Relaxed structures: MoSeTe

Shear strain was applied to MoSeTe between [1-100] and [11-20]. The strain is the decrease of the right angle between them, in hundredths of a radian. Indices refer to the conventional cell of the ordered crystal (R3m). Only the atoms relaxed in the strained cells.

MoSeTe (R3m), relaxed in rVV10 (Quantum ESPRESSO):
{"group": "R3m", "cell": {"a": 3.489, "c": 20.367}, "sites": [["Mo", "3a", 0, 0, 0.6623], ["Se", "3a", 0, 0, 0.2493], ["Te", "3a", 0, 0, 0.422]]}

MoSeTe (R3m), relaxed in r2SCAN+rVV10 (VASP):
{"group": "R3m", "cell": {"a": 3.43, "c": 20.442}, "sites": [["Mo", "3a", 0, 0, 0.6627], ["Se", "3a", 0, 0, 0.251], ["Te", "3a", 0, 0, 0.42]]}

MoSeTe (R3m), relaxed in vdW-DF2 (SIESTA):
{"group": "R3m", "cell": {"a": 3.604, "c": 21.174}, "sites": [["Mo", "3a", 0, 0, 0.3373], ["Se", "3a", 0, 0, 0.7483], ["Te", "3a", 0, 0, 0.5807]]}

MoSeTe (R3m), +2.25% shear strain between [1-100] and [11-20], relaxed in PBE+D3(BJ) (VASP):
3
Lattice="2.9595 1.7307 0 -2.9213 1.6646 0 0.961 -1.6866 6.573" pbc="T T T"
Te -0.961 1.684 1.789
Se 0 -0.004 4.874
Mo 1.96 0.029 6.49

MoSeTe (R3m), +2.25% shear strain between [1-100] and [11-20], relaxed in vdW-DF2 (SIESTA):
3
Lattice="3.1418 1.8373 0 -3.1013 1.7671 0 1.0202 -1.7905 7.0572" pbc="T T T"
Te -1.02 1.787 1.82
Se 0 -0.003 5.328
Mo 2.081 0.03 6.973

MoSeTe (R3m), +4.5% shear strain between [1-100] and [11-20], relaxed in PBE+D3(BJ) (VASP):
3
Lattice="2.9786 1.7638 0 -2.9022 1.6315 0 0.9419 -1.6756 6.573" pbc="T T T"
Te -0.942 1.671 1.788
Se 0 -0.009 4.874
Mo 1.96 0.058 6.49

MoSeTe (R3m), +4.5% shear strain between [1-100] and [11-20], relaxed in vdW-DF2 (SIESTA):
3
Lattice="3.1621 1.8725 0 -3.081 1.732 0 1 -1.7788 7.0572" pbc="T T T"
Te -0.999 1.773 1.82
Se 0 -0.007 5.329
Mo 2.08 0.059 6.973

MoSeTe (R3m), +6.75% shear strain between [1-100] and [11-20], relaxed in PBE+D3(BJ) (VASP):
3
Lattice="2.9977 1.7969 0 -2.8831 1.5984 0 0.9228 -1.6646 6.573" pbc="T T T"
Te -0.922 1.658 1.788
Se 0.001 -0.013 4.875
Mo 1.959 0.087 6.49

MoSeTe (R3m), +6.75% shear strain between [1-100] and [11-20], relaxed in rVV10 (Quantum ESPRESSO):
3
Lattice="3.0804 1.8464 0 -2.9626 1.6425 0 0.9483 -1.7105 6.7892" pbc="T T T"
Te -0.948 1.702 1.805
Se 0.001 -0.012 5.08
Mo 2.013 0.088 6.701

MoSeTe (R3m), +6.75% shear strain between [1-100] and [11-20], relaxed in r2SCAN+rVV10 (VASP):
3
Lattice="3.0287 1.8155 0 -2.9129 1.6149 0 0.9324 -1.6818 6.8141" pbc="T T T"
Te -0.932 1.675 1.772
Se 0.001 -0.011 5.131
Mo 1.979 0.085 6.732

MoSeTe (R3m), +6.75% shear strain between [1-100] and [11-20], relaxed in vdW-DF2 (SIESTA):
3
Lattice="3.1824 1.9076 0 -3.0607 1.6969 0 0.9797 -1.7671 7.0572" pbc="T T T"
Te -0.978 1.759 1.819
Se 0 -0.011 5.33
Mo 2.079 0.089 6.973
